Crystal record: Ba2GaVO6 (Fm-3m)

The starting structure is that of Ba2InNbO6 (Fm-3m), with Nb replaced by V, and In replaced by Ga.

Method
VASP relaxed the atoms and the lattice in PBE+U, with PBE PAW potentials (O, V_pv, Ga_d, Ba_sv_GW), a 520 eV cutoff, Gaussian smearing of 0.05 eV, U = 3.25 eV on V d and 5×5×5 k-points along the computed cell's own vectors. r2SCAN was run once at that geometry, with no U, from the same starting spins. The spins are collinear and spin–orbit coupling is left out, so no moment has an orbital part. An atom's moment is the part within a sphere round it, so the atoms' moments needn't add up to the cell's.

Computing times, on virtual CPUs of a shared Intel Xeon server
Method | k-points | Work | Runs | Total CPU time
PBE+U (VASP) | 5×5×5 | 1 cell of 10 atoms, relaxed | 6 | 1.7 h
r2SCAN (VASP) | 5×5×5 | 1 cell of 10 atoms, fixed geometry | 1 | 4.2 min
A total includes any relaxation, mostly from another method's geometry, and further runs for band edges, spin states, other properties or references, whose cells and meshes can differ.

The PBE+U formation energy is against the pure elements, each relaxed by the same method but with no U on V. It includes the fitted corrections of Wang et al. (2021) that the Materials Project uses: −0.687 eV for each O and −1.700 eV for each V. In a test on known compounds, such values lay typically 0.05 eV per atom from measured enthalpies, and over 0.18 in one case of ten. It doesn't show whether the crystal is stable against other compounds.

Structure
The crystal is cubic, Fm-3m (No. 225), with a = 7.982 Å. These and the sites are of the conventional cell, and the computed one has 10 atoms.

Element | Site | Position | Spin moment in PBE+U (μB) | Spin moment in r2SCAN (μB)
O | 24e | 0, 0, 0.2422 | 0.00 | 0.00
V | 4a | 0, 0, 0 | 0.00 | 0.00
Ga | 4b | 0, 0, 1/2 | 0.00 | 0.00
Ba | 8c | 1/4, 1/4, 1/4 | 0.00 | 0.00

Results
Property | Method and value
Net spin moment of the 10-atom cell | PBE+U gives 0.00 μB, r2SCAN gives 0.00 μB
Formation energy | PBE+U gives −2.734 eV/atom
Volume | PBE+U gives 12.72 Å³ per atom

In PBE+U the state given has no atom with a moment of 0.1 μB or more, and a gap at the computed k-points. Its spins started with sizes of 3 μB on V. The crystal was first relaxed from a start with parallel spins, and two other patterns of signs were then tried at that geometry. Both ended with much the same moments as the first. An order that wasn't tried may lie lower. The relaxation kept the symmetry of the atoms and their starting spins. Any distortions of under 0.02 Å were then averaged out.